Relaxed structures: In2Ge2O7

In In2Ge2O7, every Ge atom was replaced by Si or Hf. Each began in the structure of In2Ge2O7, and the atoms and the lattice relaxed within its symmetry.

In2Hf2O7 (C2/m), relaxed in PBE (VASP):
{"group": "C2/m", "cell": {"a": 6.798, "b": 9.232, "c": 5.53, "beta": 100.17}, "sites": [["Hf", "4i", 0.244, 0.5, 0.6008], ["In", "4g", 0, 0.3093, 0], ["O", "2c", 0, 0, 0.5], ["O", "4i", 0.0589, 0.5, 0.2661], ["O", "8j", 0.2318, 0.1794, 0.202]]}

In2Si2O7 (C2/m), held on the lattice of In2Ge2O7, relaxed in PBE (VASP):
{"group": "C2/m", "cell": {"a": 6.765, "b": 8.972, "c": 5.009, "beta": 102.51}, "sites": [["In", "4g", 0, 0.3118, 0], ["O", "2c", 0, 0, 0.5], ["O", "4i", 0.1132, 0.5, 0.2915], ["O", "8j", 0.2314, 0.1522, 0.2165], ["Si", "4i", 0.2184, 0, 0.4078]]}
